Relaxed structures: NbMnSi

Biaxial strain was applied to NbMnSi in the (0001) plane. Positive strain is tensile. The atoms and the rest of the lattice relaxed, so that the only stress is the imposed one.

NbMnSi (P-62m), -3% biaxial strain in the (0001) plane, spin-polarized, relaxed in PBEsol (VASP):
{"group": "P-62m", "cell": {"a": 6.175, "c": 3.604}, "sites": [["Mn", "3f", 0, 0.7588, 0], ["Nb", "3g", 0, 0.4197, 0.5], ["Si", "1b", 0, 0, 0.5], ["Si", "2c", "1/3", "2/3", 0]]}

NbMnSi (P-62m), -1.5% biaxial strain in the (0001) plane, spin-polarized, relaxed in PBEsol (VASP):
{"group": "P-62m", "cell": {"a": 6.27, "c": 3.51}, "sites": [["Mn", "3f", 0, 0.7562, 0], ["Nb", "3g", 0, 0.4147, 0.5], ["Si", "1b", 0, 0, 0.5], ["Si", "2c", "1/3", "2/3", 0]]}

NbMnSi (P-62m), +1.5% biaxial strain in the (0001) plane, spin-polarized, relaxed in PBEsol (VASP):
{"group": "P-62m", "cell": {"a": 6.461, "c": 3.369}, "sites": [["Mn", "3f", 0, 0.7527, 0], ["Nb", "3g", 0, 0.4067, 0.5], ["Si", "1b", 0, 0, 0.5], ["Si", "2c", "1/3", "2/3", 0]]}

NbMnSi (P-62m), +3% biaxial strain in the (0001) plane, spin-polarized, relaxed in PBEsol (VASP):
{"group": "P-62m", "cell": {"a": 6.557, "c": 3.299}, "sites": [["Mn", "3f", 0, 0.7493, 0], ["Nb", "3g", 0, 0.4036, 0.5], ["Si", "1b", 0, 0, 0.5], ["Si", "2c", "1/3", "2/3", 0]]}

NbMnSi (P-62m), +3% biaxial strain in the (0001) plane, other dimensions held, spin-polarized, relaxed in PBEsol (VASP):
{"group": "P-62m", "cell": {"a": 6.557, "c": 3.435}, "sites": [["Mn", "3f", 0, 0.7535, 0], ["Nb", "3g", 0, 0.4067, 0.5], ["Si", "1b", 0, 0, 0.5], ["Si", "2c", "1/3", "2/3", 0]]}
